Relaxed structures: PtCu3

In PtCu3, one Pt atom in 8 was replaced by Fe, Co or Ag. All runs used one cell of 32 atoms, in which the atoms and the lattice relaxed.

PtCu3 (Pm-3m), relaxed in SG4 (VASP):
{"group": "Pm-3m", "cell": {"a": 3.668}, "sites": [["Cu", "3c", 0, 0.5, 0.5], ["Pt", "1a", 0, 0, 0]]}

Fe substituting for Pt in PtCu3 (Pm-3m), 1 in 8, spin-polarized, relaxed in r2SCAN (our DFT code):
{"group": "Pm-3m", "cell": {"a": 7.352}, "sites": [["Cu", "12i", 0, 0.2473, 0.2473], ["Cu", "12j", 0.25, 0.25, 0.5], ["Fe", "1a", 0, 0, 0], ["Pt", "1b", 0.5, 0.5, 0.5], ["Pt", "3c", 0, 0.5, 0.5], ["Pt", "3d", 0, 0, 0.5]]}

Fe substituting for Pt in PtCu3 (Pm-3m), 1 in 8, spin-polarized, relaxed in PBEsol (our DFT code):
{"group": "Pm-3m", "cell": {"a": 7.315}, "sites": [["Cu", "12i", 0, 0.2469, 0.2469], ["Cu", "12j", 0.2499, 0.2499, 0.5], ["Fe", "1a", 0, 0, 0], ["Pt", "1b", 0.5, 0.5, 0.5], ["Pt", "3c", 0, 0.5, 0.5], ["Pt", "3d", 0, 0, 0.5]]}

Co substituting for Pt in PtCu3 (Pm-3m), 1 in 8, spin-polarized, relaxed in r2SCAN (our DFT code):
{"group": "Pm-3m", "cell": {"a": 7.347}, "sites": [["Co", "1a", 0, 0, 0], ["Cu", "12i", 0, 0.2467, 0.2467], ["Cu", "12j", 0.2497, 0.2497, 0.5], ["Pt", "1b", 0.5, 0.5, 0.5], ["Pt", "3c", 0, 0.5, 0.5], ["Pt", "3d", 0, 0, 0.5]]}

Co substituting for Pt in PtCu3 (Pm-3m), 1 in 8, spin-polarized, relaxed in PBEsol (our DFT code):
{"group": "Pm-3m", "cell": {"a": 7.307}, "sites": [["Co", "1a", 0, 0, 0], ["Cu", "12i", 0, 0.246, 0.246], ["Cu", "12j", 0.2496, 0.2496, 0.5], ["Pt", "1b", 0.5, 0.5, 0.5], ["Pt", "3c", 0, 0.5, 0.5], ["Pt", "3d", 0, 0, 0.5]]}

Ag substituting for Pt in PtCu3 (Pm-3m), 1 in 8, relaxed in r2SCAN (our DFT code):
{"group": "Pm-3m", "cell": {"a": 7.376}, "sites": [["Ag", "1a", 0, 0, 0], ["Cu", "12i", 0, 0.2517, 0.2517], ["Cu", "12j", 0.2502, 0.2502, 0.5], ["Pt", "1b", 0.5, 0.5, 0.5], ["Pt", "3c", 0, 0.5, 0.5], ["Pt", "3d", 0, 0, 0.5]]}

Ag substituting for Pt in PtCu3 (Pm-3m), 1 in 8, relaxed in PBEsol (our DFT code):
{"group": "Pm-3m", "cell": {"a": 7.342}, "sites": [["Ag", "1a", 0, 0, 0], ["Cu", "12i", 0, 0.2515, 0.2515], ["Cu", "12j", 0.2501, 0.2501, 0.5], ["Pt", "1b", 0.5, 0.5, 0.5], ["Pt", "3c", 0, 0.5, 0.5], ["Pt", "3d", 0, 0, 0.5]]}

Ag substituting for Pt in PtCu3 (Pm-3m), 1 in 8, relaxed in SG4 (VASP):
{"group": "Pm-3m", "cell": {"a": 7.346}, "sites": [["Ag", "1a", 0, 0, 0], ["Cu", "12i", 0, 0.2515, 0.2515], ["Cu", "12j", 0.2501, 0.2501, 0.5], ["Pt", "1b", 0.5, 0.5, 0.5], ["Pt", "3c", 0, 0.5, 0.5], ["Pt", "3d", 0, 0, 0.5]]}
